Relaxed structures: Ir2ZnB2

In Ir2ZnB2, every B atom was replaced by C or Ga. Each began in the structure of Ir2ZnB2, and the atoms and the lattice relaxed within its symmetry.

Ir2ZnC2 (I4/mmm), held on the lattice of Ir2ZnB2, relaxed in PBE (VASP):
{"group": "I4/mmm", "cell": {"a": 2.989, "c": 12.721}, "sites": [["C", "4d", 0, 0.5, 0.25], ["Ir", "4e", 0, 0, 0.3564], ["Zn", "2a", 0, 0, 0]]}
